Crystal record: HfNbSe2Te2 (P-3m1)

This crystal was built from HfZrSe2Te2 (P-3m1; itself made from HfSe2 by substitution) by replacing Zr by Nb.

Method
The geometry is from r2SCAN+rVV10 (our DFT code, 500 eV cutoff) under symmetry constraints. Values from rVV10 (our DFT code) follow a separate relaxation.

Computing times, on virtual CPUs of a shared AMD EPYC server
Method | k-points | One run
r2SCAN+rVV10 (our DFT code) | 12×12×3 | 47 s on 1 CPU
rVV10 (our DFT code) | 12×12×3 | 38 s on 1 CPU
r2SCAN+rVV10 (our DFT code, second run) | 12×12×3 | 34 s on 1 CPU
SCAN+rVV10 (VASP) | 12×12×3 | not given
HSE06 (our DFT code) | 11×11×3 | 36 s on 8 CPUs
PBEsol+DMFT (w2dynamics) | 10×10×2 | not given
One run is the wall time to compute the 6-atom cell from scratch, at fixed geometry with those k-points, plus any analysis of its bands, orbitals and charges, which differs between methods. DMFT's k-points and times are for primitive cells, which can have fewer atoms, and one run covers its bands and all the iterations of its loop.

The density of states is a broadened average over interpolated bands, and can be 20% or more from the value at the Fermi level itself.

Structure
The crystal is trigonal (P-3m1). Its primitive cell in JSON:
{"lattice_angstrom": [[1.8598, -3.2212, 0.0], [1.8598, 3.2212, 0.0], [0.0, 0.0, 13.1236]], "species": ["Se", "Se", "Nb", "Te", "Te", "Hf"], "fractional": [[0.6667, 0.3333, 0.3799], [0.3333, 0.6667, 0.6201], [0.0, 0.0, 0.0], [0.3333, 0.6667, 0.1375], [0.6667, 0.3333, 0.8625], [0.0, 0.0, 0.5]]}

Properties
Property | r2SCAN+rVV10 | rVV10
Formation energy (eV/atom) | −1.027 | −0.816
Volume per atom (Å³) | 26.21 | 26.83
Bulk modulus (GPa) | n/a | 36
Density of states at E_F (states/eV per atom) | 0.45 | 0.51
Shear modulus (GPa) | n/a | 23
Highest phonon at Γ (cm⁻¹) | 259 | 241

It has no band gap in r2SCAN+rVV10. It has none in HSE06 either. Dynamical mean-field theory (PBEsol+DMFT in w2dynamics; U = 3 eV and J = 0.48 eV on Nb d; a static U of 3 eV on Se p and 2 eV on Te p) describes the paramagnet at 600 K. Such results depend on U and J, and some true Mott insulators stay metals. The paramagnet is a Fermi liquid. It has a mass enhancement of 1.2 and no large unscreened d moment.

Stability
At 0 K, r2SCAN+rVV10 finds no imaginary vibration at the zone centre, though local-orbital optB88-vdW in the program CP2K finds a vibration that is very soft or unstable.